Computed properties of MnW3 (Fm-3m)

MnW3 was modelled from Fe (Im-3m) by replacing Fe by W, then replacing 25% of the W by Mn in an ordered pattern.

VASP relaxed the cell in PBEsol, with PBE PAW potentials (Mn_pv, W_sv), a 500 eV cutoff, Gaussian smearing of 0.1 eV. A copy was also relaxed with the machine-learned potential SevenNet-0.

Computing times, on virtual CPUs of a shared server
Method | k-points | One run
PBEsol (VASP) | 11×11×11 | 2.2 min on 1 CPU
SevenNet-0 | n/a | under 1 s on 1 CPU
One run is the wall time to compute the 4-atom cell from scratch, at fixed geometry with those k-points, plus any analysis of its bands, orbitals and charges, which differs between methods.

The density of states is a broadened average over interpolated bands, and can be 20% or more from the value at the Fermi level itself. In a related crystal, the spin moment per atom still moved on a denser k-mesh. The formation energy's elemental references include antiferromagnetic fcc Mn. Bulk MnW3 was computed with parallel spins. At its relaxed geometry under PBEsol, one antiparallel start ends within 15 meV per magnetic atom, so the true order is left open.

The crystal is cubic (Fm-3m). Its primitive cell in fractional coordinates:
a, b, c = 4.347, 4.347, 4.347 Å; α, β, γ = 60°, 90°, 120°
Mn 0 0 0
W 0.25 0.5 0.25
W 0.5 0 0.5
W 0.75 0.5 0.75

Property | PBEsol | SevenNet-0
Formation energy (eV/atom) | 0.120 | 0.006
Spin moment per atom (μB) | 0.17 | n/a
Volume per atom (Å³) | 14.53 | 15.38
Bulk modulus (GPa) | n/a | 280
Density of states within 0.4 eV of E_F (states/eV per atom) | 0.90 | n/a

It has no band gap in PBEsol, and the states at the Fermi level are mainly Mn d and W d.

At 0 K, SevenNet-0 finds no imaginary vibration in a supercell of 32 atoms. In PBEsol it is unstable against its elements.